Relaxed structures: InN

The outermost plane of In on both faces of a (11-20) film of InN was replaced by Al, Sc or Ga. The film has 16 atoms in its cell. They relaxed, at the in-plane lattice that an earlier step gave it.

A (11-20) film of InN, about 7 Å thick, relaxed in PBEsol (VASP):
16
Lattice="5.716 0 0 0 6.1294 0 0 0 18.3083" pbc="T T F"
N 3.578 1.065 6.451
N 0.72 5.064 6.451
In 5.61 0.826 6.723
In 2.752 5.303 6.723
In 2.888 2.069 8.201
In 0.03 4.06 8.201
N 0.728 2.032 8.276
N 3.586 4.097 8.276
N 3.586 1.032 10.032
N 0.728 5.097 10.032
In 0.03 0.996 10.107
In 2.888 5.134 10.107
In 2.752 2.238 11.586
In 5.61 3.891 11.586
N 0.72 2 11.857
N 3.578 4.13 11.857

A (11-20) film of InN, about 7 Å thick, with Al for the outermost In, relaxed in PBEsol (VASP):
16
Lattice="5.716 0 0 0 6.1294 0 0 0 18.4054" pbc="T T F"
N 3.794 0.714 6.904
N 0.936 5.415 6.904
Al 5.59 0.737 7.109
Al 2.732 5.392 7.109
N 0.61 2.024 8.22
In 2.81 2.055 8.222
N 3.468 4.106 8.22
In 5.668 4.075 8.222
N 3.468 1.041 10.185
In 5.668 1.01 10.183
N 0.61 5.089 10.185
In 2.81 5.119 10.183
Al 2.732 2.327 11.297
Al 5.59 3.802 11.297
N 0.936 2.35 11.501
N 3.794 3.779 11.501

A (11-20) film of InN, about 7 Å thick, with Sc for the outermost In, relaxed in PBEsol (VASP):
16
Lattice="5.716 0 0 0 6.1294 0 0 0 18.4054" pbc="T T F"
N 3.656 0.86 6.686
Sc 5.665 0.952 6.685
Sc 2.807 5.178 6.685
N 0.798 5.269 6.686
In 2.837 2.006 8.294
N 0.646 2.059 8.273
N 3.504 4.071 8.273
In 5.695 4.124 8.294
N 3.504 1.006 10.132
In 5.695 1.059 10.112
N 0.646 5.123 10.132
In 2.837 5.07 10.112
Sc 2.807 2.113 11.72
N 0.798 2.204 11.72
N 3.656 3.925 11.72
Sc 5.665 4.016 11.72

A (11-20) film of InN, about 7 Å thick, with Ga for the outermost In, relaxed in PBEsol (VASP):
16
Lattice="5.716 0 0 0 6.1294 0 0 0 18.4054" pbc="T T F"
N 3.756 0.8 6.813
N 0.898 5.33 6.813
Ga 5.587 0.729 7.057
Ga 2.729 5.4 7.057
In 2.823 2.076 8.228
In 5.681 4.054 8.228
N 0.639 2.007 8.25
N 3.497 4.122 8.25
In 5.681 0.989 10.177
N 3.497 1.057 10.155
N 0.639 5.072 10.155
In 2.823 5.14 10.177
Ga 2.729 2.336 11.348
Ga 5.587 3.794 11.348
N 0.898 2.265 11.593
N 3.756 3.864 11.593
